Relaxed structures: HfVO4

In HfVO4, the spins of the V atoms were started parallel, alternating in sign from one plane of V to the next, or absent. The atoms, the lattice and the sizes of the moments relaxed in each state.

HfVO4 (I-4m2), spins ferromagnetic, unstable to distortion according to a learned potential, relaxed in PBEsol (Quantum ESPRESSO):
{"group": "I-4m2", "cell": {"a": 3.843, "c": 9.932}, "sites": [["Hf", "2a", 0, 0, 0], ["O", "4e", 0, 0, 0.2177], ["O", "4f", 0, 0.5, 0.0559], ["V", "2c", 0, 0.5, 0.25]]}

HfVO4 (I-4m2), spins alternating (001) planes, relaxed in PBEsol (Quantum ESPRESSO):
{"group": "I-4m2", "cell": {"a": 3.842, "c": 9.93}, "sites": [["Hf", "2a", 0, 0, 0], ["O", "4e", 0, 0, 0.218], ["O", "4f", 0, 0.5, 0.5557], ["V", "2d", 0, 0.5, 0.75]]}

HfVO4 (started in I-4m2), spins alternating (110) planes, relaxed in PBEsol (Quantum ESPRESSO):
{"group": "F222", "cell": {"a": 5.431, "b": 5.435, "c": 9.942}, "sites": [["Hf", "4a", 0, 0, 0], ["O", "8g", 0, 0, 0.2169], ["O", "8h", 0.25, 0.25, 0.5563], ["V", "4d", 0.25, 0.25, 0.75]]}

HfVO4 (started in I-4m2), spins alternating (101) planes, relaxed in PBEsol (Quantum ESPRESSO):
{"group": "Cm", "cell": {"a": 10.591, "b": 3.884, "c": 3.861, "beta": 110.35}, "sites": [["Hf", "2a", 0.0044, 0, 0.9892], ["O", "2a", 0.0573, 0.5, 0.0412], ["O", "2a", 0.2138, 0, 0.2201], ["O", "2a", 0.2812, 0.5, 0.771], ["O", "2a", 0.4445, 0.5, 0.4314], ["V", "2a", 0.2488, 0.5, 0.2971]]}

HfVO4 (I-4m2), no spin, relaxed in PBEsol (Quantum ESPRESSO):
{"group": "I-4m2", "cell": {"a": 3.845, "c": 9.884}, "sites": [["Hf", "2a", 0, 0, 0], ["O", "4e", 0, 0, 0.218], ["O", "4f", 0, 0.5, 0.0559], ["V", "2c", 0, 0.5, 0.25]]}
